Relaxed structures: NdS

Biaxial strain was applied to NdS in the (001) plane. Positive strain is tensile. The atoms and the rest of the lattice relaxed, so that the only stress is the imposed one.

NdS (Fm-3m), -2% biaxial strain in the (001) plane, spin-polarized, relaxed in PBE (VASP):
{"group": "I4/mmm", "cell": {"a": 4.007, "c": 5.8}, "sites": [["Nd", "2a", 0, 0, 0], ["S", "2b", 0, 0, 0.5]]}

NdS (Fm-3m), -1% biaxial strain in the (001) plane, spin-polarized, relaxed in PBE (VASP):
{"group": "I4/mmm", "cell": {"a": 4.048, "c": 5.792}, "sites": [["Nd", "2a", 0, 0, 0], ["S", "2b", 0, 0, 0.5]]}

NdS (Fm-3m), +1% biaxial strain in the (001) plane, spin-polarized, relaxed in PBE (VASP):
{"group": "I4/mmm", "cell": {"a": 4.13, "c": 5.769}, "sites": [["Nd", "2a", 0, 0, 0], ["S", "2b", 0, 0, 0.5]]}

NdS (Fm-3m), +2% biaxial strain in the (001) plane, spin-polarized, relaxed in PBE (VASP):
{"group": "I4/mmm", "cell": {"a": 4.171, "c": 5.763}, "sites": [["Nd", "2a", 0, 0, 0], ["S", "2b", 0, 0, 0.5]]}

NdS (Fm-3m), +2% biaxial strain in the (001) plane, spin-polarized, relaxed in r2SCAN (VASP) (doubtful: the cells may be in different spin or electronic states, so their differences needn't come from the stated change):
{"group": "I4/mmm", "cell": {"a": 4.165, "c": 5.789}, "sites": [["Nd", "2a", 0, 0, 0], ["S", "2b", 0, 0, 0.5]]}

NdS (Fm-3m), +2% biaxial strain in the (001) plane, other dimensions held, spin-polarized, relaxed in PBE (VASP):
{"group": "I4/mmm", "cell": {"a": 4.171, "c": 5.783}, "sites": [["Nd", "2a", 0, 0, 0], ["S", "2b", 0, 0, 0.5]]}
